Relaxed structures: CuZn3InS5

The amount of Cl in CuZn3InS5 was varied, by putting it in place of one S atom (site 2 of 10) in cells of 40 and 20 atoms. In each cell the atoms and the lattice relaxed.

CuZn3InS5 (P1), relaxed in r2SCAN:
20
Lattice="6.321 0.0017 0 0.0006 6.6574 -0.0016 -0.0027 -3.3264 9.6124" pbc="T T T"
Zn 3.167 4.448 0.024
Cu 0.016 6.652 0.007
S 2.307 6.611 0.103
S 5.497 0.985 1.916
In 0.001 3.314 1.928
S 2.483 3.323 1.937
Zn 3.157 1.072 1.996
Cu 3.171 4.474 3.827
Zn 0.034 0.009 3.868
S 2.348 -0.032 3.853
S 5.466 4.498 3.926
S 2.336 3.307 5.648
Zn 3.148 1.117 5.672
S 5.494 1.136 5.751
Zn 6.317 3.33 5.756
Zn 6.271 0.031 7.644
In 3.166 -2.254 7.693
S 5.646 -2.219 7.712
S 2.323 0.102 7.67
S 5.496 1.174 9.519

CuZn3InS5 (P1), relaxed in PBEsol:
20
Lattice="6.2793 0.0021 0.0001 0.0011 6.6111 -0.0017 -0.0028 -3.3034 9.5463" pbc="T T T"
Zn 3.147 4.417 0.024
Cu 0.013 6.605 0.006
S 2.278 6.564 0.11
S 5.462 0.966 1.893
In 0.001 3.29 1.915
S 2.479 3.306 1.935
Zn 3.137 1.067 1.981
Zn 0.036 0.009 3.84
S 2.337 -0.044 3.825
Cu 3.148 4.442 3.802
S 5.416 4.472 3.905
Zn 3.127 1.109 5.635
S 2.321 3.287 5.591
S 5.458 1.128 5.709
Zn 6.276 3.308 5.717
In 3.146 -2.24 7.639
Zn 6.229 0.029 7.592
S 2.306 0.11 7.617
S 5.62 -2.21 7.669
S 5.462 1.181 9.449

Cl substituting for S (site 2 of 10) in CuZn3InS5 (P1), 5% Cl, spin-polarized, relaxed in r2SCAN:
40
Lattice="-6.3712 6.743 -0.0011 6.3061 6.6834 -0.0155 0.0296 -3.3492 -9.6173" pbc="T T T"
Zn 3.158 1.097 -9.571
Cu 0.006 3.331 -9.61
Cu -0.003 10.052 -9.594
S 2.282 3.218 -9.489
S -4.007 3.362 -9.477
Zn -3.095 1.253 -9.438
In 0.007 -0.026 -7.694
S 2.492 -0.05 -7.664
S -0.839 4.34 -7.698
S 5.5 4.317 -7.714
Zn 3.146 4.368 -7.662
In -0.019 6.674 -7.692
S 2.467 6.651 -7.71
Zn -3.178 4.461 -7.587
Zn 0.032 3.346 -5.755
S 2.344 3.297 -5.781
Cu 3.149 7.806 -5.793
Cu -3.16 7.917 -5.838
Zn -0.007 10.061 -5.773
S -0.856 1.168 -5.701
S -3.987 3.296 -5.75
S -0.868 7.879 -5.701
Zn -3.127 4.624 -4.118
Zn 3.115 4.475 -3.972
S 2.317 6.638 -3.988
S -3.985 6.757 -4.024
Zn 0.035 -0.012 -3.885
S -0.83 4.488 -3.856
S 5.475 4.48 -3.923
Zn 0.007 6.703 -3.862
Zn -0.044 3.305 -1.984
S 2.343 3.428 -1.952
Cl -4.226 3.938 -1.958
Zn -0.333 10.129 -1.986
S -0.53 1.044 -1.909
In -3.205 7.803 -1.926
S -0.698 7.839 -1.904
In 3.195 7.825 -1.894
S -0.842 4.503 -0.121
S -0.902 11.255 -0.061

Cl substituting for S (site 2 of 10) in CuZn3InS5 (P1), 5% Cl, spin-polarized, relaxed in PBEsol:
40
Lattice="-6.3217 6.6778 -0.002 6.28 6.6405 -0.0133 0.0213 -3.3231 -9.5639" pbc="T T T"
Cu 0.001 3.31 -9.554
Zn 3.144 1.099 -9.517
Cu 0.003 9.978 -9.549
Zn -3.072 1.23 -9.385
S 2.253 3.21 -9.417
S -4.004 3.319 -9.427
S -0.83 4.291 -7.665
S 5.476 4.282 -7.678
In 0.012 -0.023 -7.648
Zn 3.139 4.347 -7.605
Zn -3.156 4.415 -7.553
S -3.83 6.642 -7.613
In -0.012 6.621 -7.645
S 2.472 6.608 -7.648
Cu -3.14 7.835 -5.794
Cu 3.144 7.752 -5.772
S -0.864 1.165 -5.661
S -3.958 3.251 -5.727
Zn 0.04 3.321 -5.727
S 2.341 3.264 -5.743
S -0.873 7.825 -5.661
Zn 0.009 9.983 -5.741
Zn -3.099 4.57 -4.099
S 2.309 6.601 -3.998
S -3.961 6.688 -4.006
Zn 0.026 -0.005 -3.856
Zn 3.107 4.444 -3.944
S 5.454 4.457 -3.895
S -0.814 4.453 -3.841
Zn 0.009 6.653 -3.848
Zn -0.033 3.299 -1.97
Zn -0.306 10.037 -1.972
S -0.534 1.054 -1.886
S 2.334 3.424 -1.939
Cl -4.153 3.807 -1.947
In -3.171 7.735 -1.915
In 3.174 7.742 -1.889
S -0.667 7.761 -1.883
S -0.822 4.489 -0.122
S -0.87 11.182 -0.069

Cl substituting for S (site 2 of 10) in CuZn3InS5 (P1), 10% Cl, spin-polarized, relaxed in r2SCAN:
20
Lattice="6.3608 -0.0675 -0.0206 -0.0729 6.7627 -0.0241 -0.0703 3.3512 9.6339" pbc="T T T"
Cu -0.053 6.715 0.019
Zn 3.17 4.552 0.194
S 2.229 6.616 0.159
S 5.503 0.906 1.911
S 2.44 3.25 1.929
In 6.312 3.25 1.904
Zn 3.149 0.988 2.006
Cu 3.155 4.479 3.781
S 2.273 6.623 3.843
Zn -0.052 6.721 3.843
S 5.455 4.462 3.893
Zn 3.111 7.986 5.449
S 2.335 3.329 5.588
Zn 0.016 3.349 5.742
S 5.418 7.83 5.694
Zn 5.992 6.654 7.606
Cl 2.058 7.221 7.639
S 5.801 4.366 7.704
In 3.177 4.435 7.755
S 5.388 7.825 9.522

Cl substituting for S (site 2 of 10) in CuZn3InS5 (P1), 10% Cl, spin-polarized, relaxed in PBEsol:
20
Lattice="6.298 -0.0441 -0.016 -0.0477 6.7211 -0.022 -0.0507 3.3334 9.5886" pbc="T T T"
Cu -0.047 6.691 0.012
Zn 3.165 4.531 0.207
S 2.211 6.577 0.176
S 5.458 0.916 1.899
S 2.447 3.233 1.935
In 6.264 3.258 1.909
Zn 3.123 0.986 2.001
Cu 3.132 4.446 3.758
S 2.286 6.565 3.822
Zn -0.021 6.685 3.826
S 5.402 4.471 3.889
Zn 3.118 7.929 5.419
S 2.317 3.3 5.529
Zn 0.013 3.343 5.72
S 5.412 7.812 5.673
Zn 5.982 6.657 7.583
Cl 2.112 7.17 7.611
In 3.117 4.415 7.707
S 5.767 4.388 7.687
S 5.39 7.831 9.483
